Relaxed structures: AlBN2

In AlBN2, every Al atom was replaced by Sc, Ga or In. Each began in the structure of AlBN2, and the atoms and the lattice relaxed within its symmetry.

AlBN2 (P3m1), unstable to distortion according to a learned potential, relaxed in r2SCAN+rVV10 (VASP):
{"group": "P3m1", "cell": {"a": 2.859, "c": 20.741}, "sites": [["Al", "1a", 0, 0, 0.2471], ["Al", "1a", 0, 0, 0.4217], ["Al", "1a", 0, 0, 0.9143], ["B", "1a", 0, 0, 0.0807], ["B", "1a", 0, 0, 0.5881], ["B", "1a", 0, 0, 0.748], ["N", "1b", "1/3", "2/3", 0.2469], ["N", "1b", "1/3", "2/3", 0.5882], ["N", "1b", "1/3", "2/3", 0.9143], ["N", "1c", "2/3", "1/3", 0.0807], ["N", "1c", "2/3", "1/3", 0.422], ["N", "1c", "2/3", "1/3", 0.748]]}

AlBN2 (P3m1), unstable to distortion according to a learned potential, relaxed in rev-vdW-DF2 (VASP):
{"group": "P3m1", "cell": {"a": 2.875, "c": 20.752}, "sites": [["Al", "1a", 0, 0, 0.247], ["Al", "1a", 0, 0, 0.4219], ["Al", "1a", 0, 0, 0.9142], ["B", "1a", 0, 0, 0.0806], ["B", "1a", 0, 0, 0.5885], ["B", "1a", 0, 0, 0.7477], ["N", "1b", "1/3", "2/3", 0.2467], ["N", "1b", "1/3", "2/3", 0.5885], ["N", "1b", "1/3", "2/3", 0.9142], ["N", "1c", "2/3", "1/3", 0.0806], ["N", "1c", "2/3", "1/3", 0.4222], ["N", "1c", "2/3", "1/3", 0.7477]]}

ScBN2 (P3m1), unstable to distortion according to a learned potential, relaxed in r2SCAN+rVV10 (VASP):
{"group": "P3m1", "cell": {"a": 2.9, "c": 15.885}, "sites": [["B", "1a", 0, 0, 0.0558], ["B", "1a", 0, 0, 0.6147], ["B", "1a", 0, 0, 0.7269], ["N", "1b", "1/3", "2/3", 0.2728], ["N", "1b", "1/3", "2/3", 0.5852], ["N", "1b", "1/3", "2/3", 0.9476], ["N", "1c", "2/3", "1/3", 0.0856], ["N", "1c", "2/3", "1/3", 0.3992], ["N", "1c", "2/3", "1/3", 0.7579], ["Sc", "1a", 0, 0, 0.2138], ["Sc", "1a", 0, 0, 0.4581], ["Sc", "1a", 0, 0, 0.8824]]}

ScBN2 (P3m1), unstable to distortion according to a learned potential, relaxed in rev-vdW-DF2 (VASP):
{"group": "P3m1", "cell": {"a": 2.898, "c": 15.864}, "sites": [["B", "1a", 0, 0, 0.0556], ["B", "1a", 0, 0, 0.6146], ["B", "1a", 0, 0, 0.727], ["N", "1b", "1/3", "2/3", 0.2736], ["N", "1b", "1/3", "2/3", 0.5851], ["N", "1b", "1/3", "2/3", 0.9483], ["N", "1c", "2/3", "1/3", 0.0856], ["N", "1c", "2/3", "1/3", 0.3982], ["N", "1c", "2/3", "1/3", 0.7579], ["Sc", "1a", 0, 0, 0.2135], ["Sc", "1a", 0, 0, 0.4581], ["Sc", "1a", 0, 0, 0.8825]]}

GaBN2 (P3m1), unstable to distortion according to a learned potential, relaxed in r2SCAN+rVV10 (VASP):
{"group": "P3m1", "cell": {"a": 2.885, "c": 20.079}, "sites": [["B", "1a", 0, 0, 0.0793], ["B", "1a", 0, 0, 0.5875], ["B", "1a", 0, 0, 0.747], ["Ga", "1a", 0, 0, 0.2407], ["Ga", "1a", 0, 0, 0.4276], ["Ga", "1a", 0, 0, 0.9051], ["N", "1b", "1/3", "2/3", 0.2612], ["N", "1b", "1/3", "2/3", 0.5878], ["N", "1b", "1/3", "2/3", 0.9267], ["N", "1c", "2/3", "1/3", 0.0801], ["N", "1c", "2/3", "1/3", 0.4095], ["N", "1c", "2/3", "1/3", 0.7474]]}

GaBN2 (P3m1), unstable to distortion according to a learned potential, relaxed in rev-vdW-DF2 (VASP):
{"group": "P3m1", "cell": {"a": 2.887, "c": 20.064}, "sites": [["B", "1a", 0, 0, 0.0782], ["B", "1a", 0, 0, 0.5902], ["B", "1a", 0, 0, 0.7469], ["Ga", "1a", 0, 0, 0.2381], ["Ga", "1a", 0, 0, 0.4306], ["Ga", "1a", 0, 0, 0.9026], ["N", "1b", "1/3", "2/3", 0.261], ["N", "1b", "1/3", "2/3", 0.5903], ["N", "1b", "1/3", "2/3", 0.9267], ["N", "1c", "2/3", "1/3", 0.0792], ["N", "1c", "2/3", "1/3", 0.4091], ["N", "1c", "2/3", "1/3", 0.7472]]}

InBN2 (P3m1), unstable to distortion according to a learned potential, relaxed in r2SCAN+rVV10 (VASP):
{"group": "P3m1", "cell": {"a": 2.698, "c": 25.008}, "sites": [["B", "1a", 0, 0, 0.0698], ["B", "1a", 0, 0, 0.6052], ["B", "1a", 0, 0, 0.7376], ["In", "1a", 0, 0, 0.2128], ["In", "1a", 0, 0, 0.45], ["In", "1a", 0, 0, 0.8923], ["N", "1b", "1/3", "2/3", 0.275], ["N", "1b", "1/3", "2/3", 0.6052], ["N", "1b", "1/3", "2/3", 0.9555], ["N", "1c", "2/3", "1/3", 0.0715], ["N", "1c", "2/3", "1/3", 0.3878], ["N", "1c", "2/3", "1/3", 0.7374]]}

InBN2 (P3m1), unstable to distortion according to a learned potential, relaxed in rev-vdW-DF2 (VASP):
{"group": "P3m1", "cell": {"a": 2.699, "c": 25.004}, "sites": [["B", "1a", 0, 0, 0.0697], ["B", "1a", 0, 0, 0.6053], ["B", "1a", 0, 0, 0.7377], ["In", "1a", 0, 0, 0.2113], ["In", "1a", 0, 0, 0.4521], ["In", "1a", 0, 0, 0.8906], ["N", "1b", "1/3", "2/3", 0.2756], ["N", "1b", "1/3", "2/3", 0.6054], ["N", "1b", "1/3", "2/3", 0.9557], ["N", "1c", "2/3", "1/3", 0.0713], ["N", "1c", "2/3", "1/3", 0.3874], ["N", "1c", "2/3", "1/3", 0.7376]]}

ScBN2 (P3m1), held on the lattice of AlBN2, relaxed in r2SCAN+rVV10 (VASP):
{"group": "P3m1", "cell": {"a": 2.859, "c": 20.745}, "sites": [["B", "1a", 0, 0, 0.0668], ["B", "1a", 0, 0, 0.601], ["B", "1a", 0, 0, 0.7422], ["N", "1b", "1/3", "2/3", 0.2063], ["N", "1b", "1/3", "2/3", 0.6046], ["N", "1b", "1/3", "2/3", 0.9275], ["N", "1c", "2/3", "1/3", 0.0668], ["N", "1c", "2/3", "1/3", 0.4746], ["N", "1c", "2/3", "1/3", 0.747], ["Sc", "1a", 0, 0, 0.2527], ["Sc", "1a", 0, 0, 0.4277], ["Sc", "1a", 0, 0, 0.8827]]}

ScBN2 (P3m1), held on the lattice of AlBN2, relaxed in rev-vdW-DF2 (VASP):
{"group": "P3m1", "cell": {"a": 2.875, "c": 20.757}, "sites": [["B", "1a", 0, 0, 0.0668], ["B", "1a", 0, 0, 0.6016], ["B", "1a", 0, 0, 0.7416], ["N", "1b", "1/3", "2/3", 0.2073], ["N", "1b", "1/3", "2/3", 0.6049], ["N", "1b", "1/3", "2/3", 0.9266], ["N", "1c", "2/3", "1/3", 0.0669], ["N", "1c", "2/3", "1/3", 0.4747], ["N", "1c", "2/3", "1/3", 0.7464], ["Sc", "1a", 0, 0, 0.2538], ["Sc", "1a", 0, 0, 0.4278], ["Sc", "1a", 0, 0, 0.8815]]}
